Crystal record: Au4Ge3 (R-3m)

This crystal was derived from Au4C3 (R-3m; itself made from Al4C3 by substitution) by replacing C by Ge.

Method
The geometry is from PBE+D3(BJ) (VASP, 520 eV cutoff) under symmetry constraints.

Computing times, on virtual CPUs of a shared server
Method | k-points | One run
PBE+D3(BJ) (VASP) | 11×11×11 | 3.1 min on 16 CPUs
One run is the wall time to compute the 7-atom cell from scratch, at fixed geometry with those k-points, plus any analysis of its bands, orbitals and charges, which differs between methods.

The cell's proportions changed by 39% as it relaxed. The density of states is a broadened average over interpolated bands, and can be 20% or more from the value at the Fermi level itself.

Properties
Formation energy (eV/atom): PBE+D3(BJ) gives 0.104
Volume per atom (Å³): PBE+D3(BJ) gives 18.50
Density of states at E_F (states/eV per atom): PBE+D3(BJ) gives 0.33

It has no band gap in PBE+D3(BJ).

Stability
In PBE+D3(BJ) it is unstable against its elements.

Structure
The crystal is trigonal (R-3m). Its primitive cell in POSCAR format:
Au4Ge3
1.0
-1.5753 2.7285 0
1.5753 2.7285 0
-1.5753 -0.9095 -15.0662
Ge Au
3 4
Direct
0.7668 0.4665 0.6998
0.2332 0.5335 0.3002
0 0 0
0.858 0.2839 0.4259
0.142 0.7161 0.5741
0.7113 0.5774 0.866
0.2887 0.4226 0.134